Computed properties of Fe3ZnCd2 (P4/mmm)

This crystal was modelled from Fe3GaAl2 (P4/mmm) by replacing Al by Cd, then replacing Ga by Zn.

How was it computed?
PBEsol: plane-wave DFT (VASP), gave the structure
HSE06: hybrid DFT (our DFT code), at the PBEsol geometry
r2SCAN+SOC: meta-GGA DFT (VASP), at the PBEsol geometry

Computing times, on virtual CPUs of a shared AMD EPYC server
Method | k-points | One run
PBEsol (VASP) | 13×13×3 | not given
r2SCAN+SOC (VASP) | 13×13×3 | not given
TASK (VASP) | 13×13×3 | not given
r2SCAN (our DFT code) | 13×13×3 | 39 s on 1 CPU
HSE06 (our DFT code) | 11×11×3 | 67 s on 8 CPUs
PBEsol+DMFT (w2dynamics) | 16×16×4 | not given
One run is the wall time to compute the 6-atom cell from scratch, at fixed geometry with those k-points, plus any analysis of its bands, orbitals and charges, which differs between methods. DMFT's k-points and times are for primitive cells, which can have fewer atoms, and one run covers its bands and all the iterations of its loop.

The anisotropy is the energy with the spins across an axis, as a mean over such directions, less that with them along it. Here that axis is the crystal's main axis of symmetry. It is the spin-orbit part alone, with no dipolar or shape energy, for a perfectly ordered crystal at 0 K, from the magnetic force theorem on a finer k-mesh than the one listed (in the first method, 24×24×6). In tests on 17 metals, PBEsol gave the measured sign for 16, but came within a factor of two for only 10. HSE06 tends to make a metal's bands too wide and its moments too large, so a GGA is often nearer to measurement. Bulk Fe3ZnCd2 was computed with parallel spins. At its relaxed geometry under PBEsol, the lower of two antiparallel starts ends within 15 meV per magnetic atom, so the true order is left open.

Where are the atoms?
The crystal is tetragonal (P4/mmm). Its primitive cell in POSCAR format:
Fe3ZnCd2
1.0
2.7121 0 0
0 2.7121 0
0 0 11.5497
Cd Fe Zn
2 3 1
Direct
0.5 0.5 0.177
0.5 0.5 0.823
0 0 0
0 0 0.3546
0 0 0.6454
0.5 0.5 0.5

What does the calculation predict?
Formation energy (eV/atom): PBEsol gives 0.254
Spin moment per atom (μB): PBEsol gives 1.19, HSE06 gives 1.45, r2SCAN+SOC gives 1.33
Volume per atom (Å³): PBEsol gives 14.16
Magnetocrystalline anisotropy (positive for an easy axis), in meV/atom: PBEsol gives 0.043

It has no band gap in PBEsol, and the states at the Fermi level are mainly Fe d. It has none in HSE06 either. Dynamical mean-field theory (PBEsol+DMFT in w2dynamics; U = 6.6 eV and J = 0.82 eV on Fe d) describes the paramagnet at 600 K. Such results depend on U and J. The paramagnet is a bad metal, in which d electrons of Fe scatter too strongly to form quasiparticles, so it has no mass enhancement. It has unscreened d moments of up to 2.3 μB.

What is known of its stability?
At 0 K, PBEsol in our DFT code finds no imaginary vibration at the zone centre. In PBEsol it is unstable against its elements.